Relaxed structures: Y2GeMoS8

Biaxial strain was applied to Y2GeMoS8 in the (001) plane. Positive strain is tensile. Indices refer to the conventional cell of the ordered crystal (I-4m2). The atoms and the rest of the lattice relaxed, so that the only stress is the imposed one.

Y2GeMoS8 (I-4m2), -1% biaxial strain in the (001) plane, relaxed in PBEsol (Quantum ESPRESSO):
{"group": "I-4m2", "cell": {"a": 8.814, "c": 7.382}, "sites": [["Ge", "2d", 0, 0.5, 0.75], ["Mo", "2b", 0, 0, 0.5], ["S", "8i", 0, 0.1917, 0.3157], ["S", "8i", 0, 0.3136, 0.9524], ["Y", "2a", 0, 0, 0], ["Y", "2c", 0, 0.5, 0.25]]}

Y2GeMoS8 (I-4m2), -2% biaxial strain in the (001) plane, relaxed in PBEsol (Quantum ESPRESSO):
{"group": "I-4m2", "cell": {"a": 8.725, "c": 7.429}, "sites": [["Ge", "2d", 0, 0.5, 0.75], ["Mo", "2b", 0, 0, 0.5], ["S", "8i", 0, 0.1923, 0.3156], ["S", "8i", 0, 0.3133, 0.9522], ["Y", "2a", 0, 0, 0], ["Y", "2c", 0, 0.5, 0.25]]}

Y2GeMoS8 (I-4m2), -3% biaxial strain in the (001) plane, relaxed in PBEsol (Quantum ESPRESSO):
{"group": "I-4m2", "cell": {"a": 8.636, "c": 7.48}, "sites": [["Ge", "2d", 0, 0.5, 0.75], ["Mo", "2b", 0, 0, 0.5], ["S", "8i", 0, 0.1928, 0.3154], ["S", "8i", 0, 0.313, 0.952], ["Y", "2a", 0, 0, 0], ["Y", "2c", 0, 0.5, 0.25]]}

Y2GeMoS8 (I-4m2), -3% biaxial strain in the (001) plane, other dimensions held, relaxed in PBEsol (Quantum ESPRESSO):
{"group": "I-4m2", "cell": {"a": 8.636, "c": 7.337}, "sites": [["Ge", "2d", 0, 0.5, 0.75], ["Mo", "2b", 0, 0, 0.5], ["S", "8i", 0, 0.1939, 0.3149], ["S", "8i", 0, 0.3117, 0.9515], ["Y", "2a", 0, 0, 0], ["Y", "2c", 0, 0.5, 0.25]]}
